Relaxed structures: Zn2As2O7

In Zn2As2O7, every Zn atom was replaced by Mg, Ca or Cd. Each began in the structure of Zn2As2O7, and the atoms and the lattice relaxed within its symmetry.

Cd2As2O7 (C2/m), held on the lattice of Zn2As2O7, relaxed in PBEsol (VASP):
{"group": "C2/m", "cell": {"a": 6.464, "b": 8.59, "c": 4.824, "beta": 102.24}, "sites": [["As", "4i", 0.2466, 0, 0.4187], ["Cd", "4g", 0, 0.2899, 0], ["O", "2c", 0, 0, 0.5], ["O", "4i", 0.0929, 0.5, 0.2621], ["O", "8j", 0.2459, 0.3301, 0.7485]]}
